Crystal record: NdNi4Tl2In2 (P63/mmc)

The starting structure is that of DyPt4In4 (P63/mmc), with Dy replaced by Nd, Pt replaced by Ni, and the In on one of its sites replaced by Tl.

VASP relaxed the atoms and the lattice in PBE, with PBE PAW potentials (Ni_pv, In_d, Nd_3, Tl_d), a 520 eV cutoff, Gaussian smearing of 0.1 eV and 7×7×2 k-points along the computed cell's own vectors. The spins are collinear and spin–orbit coupling is left out, so no moment has an orbital part. An atom's moment is the part within a sphere round it, so the atoms' moments needn't add up to the cell's.

Computing times, on virtual CPUs of a shared server
Method | k-points | Work | Runs | Total CPU time
PBE (VASP) | 7×7×2 | 1 cell of 18 atoms, relaxed | 4 | 3.7 h
A total includes any relaxation, mostly from another method's geometry, and further runs for band edges, spin states, other properties or references, whose cells and meshes can differ.

The 4f electrons of Nd are frozen in the core, as in Nd³⁺, so no computed moment includes theirs. By Hund's rules the free ion has 3.27 μB, from spin and orbit together, and a crystal's field can lower that. The PBE formation energy is against the pure elements, each relaxed by the same method, and has no fitted corrections. In a test on known compounds, such values lay typically 0.05 eV per atom from measured enthalpies, and over 0.18 in one case of ten. It doesn't show whether the crystal is stable against other compounds.

Net spin moment of the 18-atom cell, without the 4f electrons of Nd: PBE gives 0.00 μB
Formation energy: PBE gives −0.089 eV/atom
Volume: PBE gives 18.99 Å³ per atom

In PBE the state given has no atom with a moment of 0.1 μB or more, and no gap or one of under 0.1 eV. Its spins started with sizes of 1.5 μB on Ni. The crystal was first relaxed from a start with parallel spins, and two other patterns of signs were then tried at that geometry. Both ended with much the same moments as the first. An order that wasn't tried may lie lower. The relaxation kept the symmetry of the atoms and their starting spins. Any distortions of under 0.02 Å were then averaged out.

The crystal is hexagonal, P63/mmc (No. 194), with a = 4.518 Å, c = 19.344 Å. These and the sites are of the conventional cell, and the computed one has 18 atoms.

Element | Site | Position | Spin moment in PBE, without the 4f electrons of Nd (μB)
Ni | 4f | 1/3, 2/3, 0.0956 | 0.00
Ni | 4f | 2/3, 1/3, 0.1792 | 0.00
In | 4f | 2/3, 1/3, 0.0420 | 0.00
Nd | 2c | 1/3, 2/3, 1/4 | 0.00
Tl | 4e | 0, 0, 0.1420 | 0.00